Monoclinic Pd3Au7 from first principles

The starting structure is a calculated one from the Alexandria database (agm003291215).

Method
Our DFT code relaxed the cell in r2SCAN, with our DFT code's soft PAW datasets, plane waves to 500 eV, Gaussian smearing of 0.1 eV. A copy was also relaxed with PBEsol (our DFT code), the machine-learned potential MACE-MPA-0 and OFR2 (VASP).

Computing times, on virtual CPUs of a shared AMD EPYC server
Method | k-points | One run
r2SCAN (our DFT code) | 8×8×5 | 80 s on 2 CPUs
r2SCAN (VASP) | 8×8×5 | not given
PBEsol (our DFT code) | 8×8×5 | 49 s on 2 CPUs
OFR2 (VASP) | 8×8×5 | not given
r2SCAN (our DFT code, second run) | 8×8×5 | 87 s on 1 CPU
HSE06 (our DFT code) | 8×8×5 | 74 s on 12 CPUs
MACE-MPA-0 | n/a | under 1 s on 1 CPU
One run is the wall time to compute the 10-atom cell from scratch, at fixed geometry with those k-points, plus any analysis of its bands, orbitals and charges, which differs between methods.

OFR2 is an orbital-free form of r2SCAN, made for metals, which takes the density's Laplacian in place of the kinetic energy density. The density of states is a broadened average over interpolated bands, and can be 20% or more from the value at the Fermi level itself.

Properties
Formation energy (eV/atom): r2SCAN gives −0.103, PBEsol gives −0.086, MACE-MPA-0 gives −0.080, OFR2 gives −0.088
Bulk modulus (GPa): PBEsol gives 185, MACE-MPA-0 gives 142
Density of states within 0.4 eV of E_F (states/eV per atom): r2SCAN gives 0.34, PBEsol gives 0.40, OFR2 gives 0.39
Shear modulus (GPa): PBEsol gives 41, MACE-MPA-0 gives 35

Stability
At 0 K, PBEsol finds no imaginary vibration at the zone centre.

Structure
Monoclinic, C2/m (No. 12), with a = 14.582 Å, b = 4.080 Å, c = 5.732 Å, β = 102.0°
Pd 2a (0, 0, 0), 4i (0.2000, 0, 0.603)
Au 2c (0, 0, 1/2), 4i (0.2002, 0, 0.106), 4i (0.6020, 0, 0.304), 4i (0.4001, 0, 0.197)